Relaxed structures: TiVN2

Biaxial strain was applied to TiVN2 in the (0001) plane. Positive strain is tensile. Indices refer to the conventional cell of the ordered crystal (R-3m). On the cubic axes of the simpler crystal in which Ti and V aren't told apart, (0001) is of the type {111}. The atoms and the rest of the lattice relaxed, so that the only stress is the imposed one.

TiVN2 (R-3m), unstable to distortion according to a learned potential, relaxed in r2SCAN (VASP):
{"group": "R-3m", "cell": {"a": 2.957, "c": 28.781}, "sites": [["N", "3a", 0, 0, 0], ["N", "3b", 0, 0, 0.5], ["N", "6c", 0, 0, 0.2519], ["Ti", "6c", 0, 0, 0.1229], ["V", "6c", 0, 0, 0.3749]]}

TiVN2 (R-3m), unstable to distortion according to a learned potential, relaxed in PBEsol (VASP):
{"group": "R-3m", "cell": {"a": 2.934, "c": 28.576}, "sites": [["N", "3a", 0, 0, 0], ["N", "3b", 0, 0, 0.5], ["N", "6c", 0, 0, 0.2522], ["Ti", "6c", 0, 0, 0.1231], ["V", "6c", 0, 0, 0.3749]]}

TiVN2 (R-3m), -0.75% biaxial strain in the (0001) plane, relaxed in r2SCAN (VASP):
{"group": "R-3m", "cell": {"a": 2.935, "c": 28.954}, "sites": [["N", "3a", 0, 0, 0], ["N", "3b", 0, 0, 0.5], ["N", "6c", 0, 0, 0.2519], ["Ti", "6c", 0, 0, 0.1231], ["V", "6c", 0, 0, 0.3748]]}

TiVN2 (R-3m), -0.75% biaxial strain in the (0001) plane, relaxed in PBEsol (VASP):
{"group": "R-3m", "cell": {"a": 2.912, "c": 28.755}, "sites": [["N", "3a", 0, 0, 0], ["N", "3b", 0, 0, 0.5], ["N", "6c", 0, 0, 0.2522], ["Ti", "6c", 0, 0, 0.1232], ["V", "6c", 0, 0, 0.3749]]}

TiVN2 (R-3m), -1.5% biaxial strain in the (0001) plane, relaxed in r2SCAN (VASP):
{"group": "R-3m", "cell": {"a": 2.913, "c": 29.13}, "sites": [["N", "3a", 0, 0, 0], ["N", "3b", 0, 0, 0.5], ["N", "6c", 0, 0, 0.2519], ["Ti", "6c", 0, 0, 0.1233], ["V", "6c", 0, 0, 0.3748]]}

TiVN2 (R-3m), -1.5% biaxial strain in the (0001) plane, relaxed in PBEsol (VASP):
{"group": "R-3m", "cell": {"a": 2.89, "c": 28.941}, "sites": [["N", "3a", 0, 0, 0], ["N", "3b", 0, 0, 0.5], ["N", "6c", 0, 0, 0.2522], ["Ti", "6c", 0, 0, 0.1234], ["V", "6c", 0, 0, 0.3748]]}

TiVN2 (R-3m), -2.25% biaxial strain in the (0001) plane, relaxed in r2SCAN (VASP):
{"group": "R-3m", "cell": {"a": 2.891, "c": 29.314}, "sites": [["N", "3a", 0, 0, 0], ["N", "3b", 0, 0, 0.5], ["N", "6c", 0, 0, 0.2519], ["Ti", "6c", 0, 0, 0.1235], ["V", "6c", 0, 0, 0.3748]]}

TiVN2 (R-3m), -2.25% biaxial strain in the (0001) plane, relaxed in PBEsol (VASP):
{"group": "R-3m", "cell": {"a": 2.868, "c": 29.136}, "sites": [["N", "3a", 0, 0, 0], ["N", "3b", 0, 0, 0.5], ["N", "6c", 0, 0, 0.2521], ["Ti", "6c", 0, 0, 0.1236], ["V", "6c", 0, 0, 0.3748]]}

TiVN2 (R-3m), -2.25% biaxial strain in the (0001) plane, other dimensions held, relaxed in r2SCAN (VASP):
{"group": "R-3m", "cell": {"a": 2.891, "c": 28.782}, "sites": [["N", "3a", 0, 0, 0], ["N", "3b", 0, 0, 0.5], ["N", "6c", 0, 0, 0.252], ["Ti", "6c", 0, 0, 0.1233], ["V", "6c", 0, 0, 0.3747]]}

TiVN2 (R-3m), -2.25% biaxial strain in the (0001) plane, other dimensions held, relaxed in PBEsol (VASP):
{"group": "R-3m", "cell": {"a": 2.868, "c": 28.576}, "sites": [["N", "3a", 0, 0, 0], ["N", "3b", 0, 0, 0.5], ["N", "6c", 0, 0, 0.2522], ["Ti", "6c", 0, 0, 0.1234], ["V", "6c", 0, 0, 0.3748]]}
